Relaxed structures: Ge2VSbS5

In Ge2VSbS5, every Sb atom was replaced by P, As or Bi. Each began in the structure of Ge2VSbS5, and the atoms and the lattice relaxed within its symmetry.

Ge2VAsS5 (P3m1), held on the lattice of Ge2VSbS5, spin-polarized, relaxed in rVV10:
{"group": "P3m1", "cell": {"a": 3.811, "c": 15.196}, "sites": [["As", "1a", 0, 0, 0.3274], ["Ge", "1b", "1/3", "2/3", 0.89], ["Ge", "1c", "2/3", "1/3", 0.107], ["S", "1a", 0, 0, 0.9925], ["S", "1b", "1/3", "2/3", 0.2079], ["S", "1b", "1/3", "2/3", 0.611], ["S", "1c", "2/3", "1/3", 0.4116], ["S", "1c", "2/3", "1/3", 0.7768], ["V", "1a", 0, 0, 0.6757]]}
